Relaxed structures: MoP

Shear strain was applied to MoP between [11-20] and [0001]. The strain is the decrease of the right angle between them, in hundredths of a radian. Only the atoms relaxed in the strained cells.

MoP (P-6m2), relaxed in optB88-vdW (CP2K):
{"group": "P-6m2", "cell": {"a": 3.263, "c": 3.211}, "sites": [["Mo", "1e", "2/3", "1/3", 0], ["P", "1b", 0, 0, 0.5]]}

MoP (P-6m2), +1.2% shear strain between [11-20] and [0001], relaxed in MS1 (VASP):
{"group": "C2", "cell": {"a": 3.225, "b": 5.585, "c": 3.184, "beta": 90.69}, "sites": [["Mo", "2a", 0, 0, 0], ["P", "2b", 0, 0.3333, 0.5]]}

MoP (P-6m2), +1.2% shear strain between [11-20] and [0001], relaxed in optB88-vdW (CP2K):
{"group": "C2", "cell": {"a": 3.263, "b": 5.652, "c": 3.211, "beta": 90.69}, "sites": [["Mo", "2a", 0, 0, 0], ["P", "2b", 0, 0.3333, 0.5]]}

MoP (P-6m2), +2.4% shear strain between [11-20] and [0001], relaxed in MS1 (VASP):
{"group": "C2", "cell": {"a": 3.225, "b": 5.585, "c": 3.185, "beta": 91.38}, "sites": [["Mo", "2a", 0, 0.0001, 0], ["P", "2b", 0, 0.3332, 0.5]]}

MoP (P-6m2), +2.4% shear strain between [11-20] and [0001], relaxed in optB88-vdW (CP2K):
{"group": "C2", "cell": {"a": 3.264, "b": 5.652, "c": 3.211, "beta": 91.38}, "sites": [["Mo", "2a", 0, 0.0001, 0], ["P", "2b", 0, 0.3332, 0.5]]}

MoP (P-6m2), +3.6% shear strain between [11-20] and [0001], relaxed in MS1 (VASP):
{"group": "C2", "cell": {"a": 3.225, "b": 5.585, "c": 3.185, "beta": 92.06}, "sites": [["Mo", "2a", 0, 0.0002, 0], ["P", "2b", 0, 0.3331, 0.5]]}

MoP (P-6m2), +3.6% shear strain between [11-20] and [0001], relaxed in optB88-vdW (CP2K):
{"group": "C2", "cell": {"a": 3.264, "b": 5.652, "c": 3.212, "beta": 92.06}, "sites": [["Mo", "2a", 0, 0.0003, 0], ["P", "2b", 0, 0.3331, 0.5]]}
